Relaxed structures: Mg4La

In Mg4La, every Mg atom was replaced by Al, Sc or Zn. Each began in the structure of Mg4La, and the atoms and the lattice relaxed within its symmetry.

Mg4La (I4/m), relaxed in LDA (GPAW):
{"group": "I4/m", "cell": {"a": 6.94, "c": 5.095}, "sites": [["La", "2a", 0, 0, 0], ["Mg", "8h", 0.0467, 0.6983, 0.5]]}

Mg4La (I4/m), relaxed in r2SCAN (our DFT code):
{"group": "I4/m", "cell": {"a": 7.091, "c": 5.23}, "sites": [["La", "2a", 0, 0, 0], ["Mg", "8h", 0.0384, 0.6977, 0.5]]}

Mg4La (I4/m), relaxed in MS1 (VASP):
{"group": "I4/m", "cell": {"a": 7.107, "c": 5.208}, "sites": [["La", "2a", 0, 0, 0], ["Mg", "8h", 0.0424, 0.6979, 0.5]]}

Mg4La (I4/m), relaxed in vdW-DF-C09 (SIESTA):
{"group": "I4/m", "cell": {"a": 7.064, "c": 5.157}, "sites": [["La", "2a", 0, 0, 0], ["Mg", "8h", 0.0492, 0.6982, 0.5]]}

Al4La (I4/mmm), unstable to distortion according to a learned potential, relaxed in PBEsol (our DFT code):
{"group": "I4/mmm", "cell": {"a": 6.623, "c": 4.722}, "sites": [["Al", "8j", 0, 0.3101, 0.5], ["La", "2a", 0, 0, 0]]}

Al4La (I4/mmm), unstable to distortion according to a learned potential, relaxed in LDA (GPAW):
{"group": "I4/mmm", "cell": {"a": 6.578, "c": 4.686}, "sites": [["Al", "8j", 0, 0.3102, 0.5], ["La", "2a", 0, 0, 0]]}

Al4La (I4/mmm), unstable to distortion according to a learned potential, relaxed in r2SCAN (our DFT code):
{"group": "I4/mmm", "cell": {"a": 6.686, "c": 4.737}, "sites": [["Al", "8j", 0, 0.3122, 0.5], ["La", "2a", 0, 0, 0]]}

Al4La (I4/mmm), unstable to distortion according to a learned potential, relaxed in MS1 (VASP):
{"group": "I4/mmm", "cell": {"a": 6.635, "c": 4.794}, "sites": [["Al", "8j", 0, 0.3102, 0.5], ["La", "2a", 0, 0, 0]]}

Al4La (I4/mmm), unstable to distortion according to a learned potential, relaxed in vdW-DF-C09 (SIESTA):
{"group": "I4/mmm", "cell": {"a": 6.671, "c": 4.74}, "sites": [["Al", "8j", 0, 0.3095, 0.5], ["La", "2a", 0, 0, 0]]}

Sc4La (I4/m), relaxed in r2SCAN (our DFT code):
{"group": "I4/m", "cell": {"a": 7.367, "c": 4.984}, "sites": [["La", "2a", 0, 0, 0], ["Sc", "8h", 0.0944, 0.6979, 0.5]]}

Sc4La (I4/m), relaxed in MS1 (VASP):
{"group": "I4/m", "cell": {"a": 7.476, "c": 4.884}, "sites": [["La", "2a", 0, 0, 0], ["Sc", "8h", 0.0984, 0.6992, 0.5]]}

Sc4La (I4/m), relaxed in vdW-DF-C09 (SIESTA):
{"group": "I4/m", "cell": {"a": 7.333, "c": 4.74}, "sites": [["La", "2a", 0, 0, 0], ["Sc", "8h", 0.0965, 0.6973, 0.5]]}

Zn4La (I4/mmm), relaxed in PBEsol (our DFT code):
{"group": "I4/mmm", "cell": {"a": 6.197, "c": 4.779}, "sites": [["La", "2a", 0, 0, 0], ["Zn", "8j", 0, 0.3033, 0.5]]}

Zn4La (I4/mmm), relaxed in LDA (GPAW):
{"group": "I4/mmm", "cell": {"a": 6.105, "c": 4.728}, "sites": [["La", "2a", 0, 0, 0], ["Zn", "8j", 0, 0.3034, 0.5]]}

Zn4La (I4/mmm), relaxed in MS1 (VASP):
{"group": "I4/mmm", "cell": {"a": 6.288, "c": 4.736}, "sites": [["La", "2a", 0, 0, 0], ["Zn", "8j", 0, 0.3055, 0.5]]}

Zn4La (I4/mmm), relaxed in vdW-DF-C09 (SIESTA):
{"group": "I4/mmm", "cell": {"a": 6.156, "c": 4.7}, "sites": [["La", "2a", 0, 0, 0], ["Zn", "8j", 0, 0.3036, 0.5]]}

Al4La (I4/mmm), held on the lattice of Mg4La, relaxed in PBEsol (our DFT code):
{"group": "I4/mmm", "cell": {"a": 7.043, "c": 5.159}, "sites": [["Al", "8j", 0, 0.3126, 0.5], ["La", "2a", 0, 0, 0]]}

Al4La (I4/mmm), held on the lattice of Mg4La, relaxed in LDA (GPAW):
{"group": "I4/mmm", "cell": {"a": 6.94, "c": 5.095}, "sites": [["Al", "8j", 0, 0.3121, 0.5], ["La", "2a", 0, 0, 0]]}

Al4La (I4/mmm), held on the lattice of Mg4La, relaxed in r2SCAN (our DFT code):
{"group": "I4/mmm", "cell": {"a": 7.091, "c": 5.229}, "sites": [["Al", "8j", 0, 0.315, 0.5], ["La", "2a", 0, 0, 0]]}

Al4La (I4/mmm), held on the lattice of Mg4La, relaxed in MS1 (VASP):
{"group": "I4/mmm", "cell": {"a": 7.107, "c": 5.209}, "sites": [["Al", "8j", 0, 0.3146, 0.5], ["La", "2a", 0, 0, 0]]}

Al4La (I4/mmm), held on the lattice of Mg4La, relaxed in vdW-DF-C09 (SIESTA):
{"group": "I4/mmm", "cell": {"a": 7.063, "c": 5.158}, "sites": [["Al", "8j", 0, 0.3113, 0.5], ["La", "2a", 0, 0, 0]]}
